Crystal record: YCo4Al8 (I4/mmm)

YCo4Al8 was derived from YFe4Al8 (I4/mmm) by replacing Fe by Co.

How was it computed?
The geometry is from PBEsol (GPAW, 650 eV cutoff) under symmetry constraints. Values from the machine-learned potential PET-OMat-S follow a separate relaxation.

Computing times, on virtual CPUs of a shared server
Method | k-points | One run
PBEsol (GPAW) | 7×7×7 | 2.6 min on 6 CPUs
PET-OMat-S | n/a | under 1 s on 1 CPU
One run is the wall time to compute the 13-atom cell from scratch, at fixed geometry with those k-points, plus any analysis of its bands, orbitals and charges, which differs between methods.

The density of states is a broadened average over interpolated bands, and can be 20% or more from the value at the Fermi level itself. The orbitals' densities at the program's own Fermi level add up to more than the PBEsol density of states. Two such values in three are over 10% too low, and some by half. The properties listed below are for a state with no moment on Co.

Where are the atoms?
Tetragonal, I4/mmm (No. 139), with a = 8.472 Å, c = 5.055 Å
Al 8i (0, 0.339, 0), 8j (0, 0.222, 1/2)
Co 8f (1/4, 1/4, 1/4)
Y 2a (0, 0, 0)

What does the calculation predict?
Property | Method and value
Formation energy (eV/atom) | PBEsol gives −0.530, PET-OMat-S gives −0.520
Volume per atom (Å³) | PBEsol gives 13.96, PET-OMat-S gives 14.26
Bulk modulus (GPa) | PET-OMat-S gives 127
Density of states within 0.4 eV of E_F (states/eV per atom) | PBEsol gives 0.68

It has no band gap in PBEsol, and the states at the Fermi level are mainly Co d.

What is known of its stability?
At 0 K, PET-OMat-S finds no imaginary vibration at the zone centre.